Crystal record: SrGd2Nb2O9 (Cmc21)

The starting structure is that of SrSm2Nb2O9 (Cmc21), with Sm replaced by Gd.

VASP relaxed the atoms and the lattice in PBE+U, with PBE PAW potentials (O, Sr_sv, Nb_pv, Gd), a 520 eV cutoff, Gaussian smearing of 0.05 eV, U = 6 eV on Gd f and 4×4×4 k-points along the computed cell's own vectors. The spins are collinear and spin–orbit coupling is left out, so no moment has an orbital part. An atom's moment is the part within a sphere round it, so the atoms' moments needn't add up to the cell's. In a test, a search of spin orders like the one below ended with antiparallel spins for three in four known antiferromagnets, and with parallel ones for seven in eight ferromagnets.

Computing times, on virtual CPUs of a shared Intel Xeon server
Method | k-points | Work | Runs | Total CPU time
PBE+U (VASP) | 4×4×4 | 1 cell of 28 atoms, relaxed | 5 | 15 h
A total includes any relaxation, mostly from another method's geometry, and further runs for band edges, spin states, other properties or references, whose cells and meshes can differ.

The PBE+U formation energy is against the pure elements, each relaxed by the same method. It includes the fitted corrections of Wang et al. (2021) that the Materials Project uses: −0.687 eV for each O. In a test on known compounds, such values lay typically 0.05 eV per atom from measured enthalpies, and over 0.18 in one case of ten. It doesn't show whether the crystal is stable against other compounds.

Property | Method and value
Net spin moment of the 28-atom cell | PBE+U gives 0.00 μB
Formation energy | PBE+U gives −3.448 eV/atom
Volume | PBE+U gives 14.22 Å³ per atom

In PBE+U the state given has antiparallel spins that cancel, and a gap at the computed k-points. Its spins started with sizes of 7 μB on Gd. The crystal was first relaxed from a start with parallel spins, and two other patterns of signs were then tried at that geometry. The lower lay 2 meV per atom of Gd below the first state, so it was relaxed in its turn and is the one given. The first had parallel spins, with a net moment of 28.00 μB for this cell. So small a difference leaves the true order open. The relaxation kept the symmetry of the atoms and their starting spins. Any distortions of under 0.02 Å were then averaged out.

The crystal is orthorhombic (Cmc21). Its 28-atom cell in fractional coordinates:
a, b, c = 5.587, 5.719, 12.774 Å; α, β, γ = 90°, 102.63°, 90°
O 0.3172 0.6292 0
O 0.6828 0.1292 0
O 0.2826 0.6152 0.3092
O 0.7174 0.1152 0.6908
O 0.0266 0.1152 0.3092
O 0.9734 0.6152 0.6908
O 0.7348 0.2271 0.4795
O 0.2652 0.7271 0.5205
O 0.7447 0.7271 0.4795
O 0.2553 0.2271 0.5205
O 0.0956 0.34 0.1275
O 0.9044 0.84 0.8725
O 0.0319 0.84 0.1275
O 0.9681 0.34 0.8725
O 0.4448 0.4026 0.8121
O 0.5552 0.9026 0.1879
O 0.3673 0.9026 0.8121
O 0.6327 0.4026 0.1879
Sr 0.2448 0.0692 0
Sr 0.7552 0.5692 0
Nb 0.3342 0.5837 0.1691
Nb 0.6658 0.0837 0.8309
Nb 0.835 0.0837 0.1691
Nb 0.165 0.5837 0.8309
Gd 0.5792 0.4674 0.5889
Gd 0.4208 0.9674 0.4111
Gd 0.0097 0.9674 0.5889
Gd 0.9903 0.4674 0.4111

Spin moments in μB, in the same order of atoms:
PBE+U: 0.00 0.00 0.01 −0.01 0.01 −0.01 0.00 0.00 0.00 0.00 0.00 0.00 0.00 0.00 0.00 0.00 0.00 0.00 0.00 0.00 0.00 0.00 0.00 0.00 6.84 −6.84 6.84 −6.84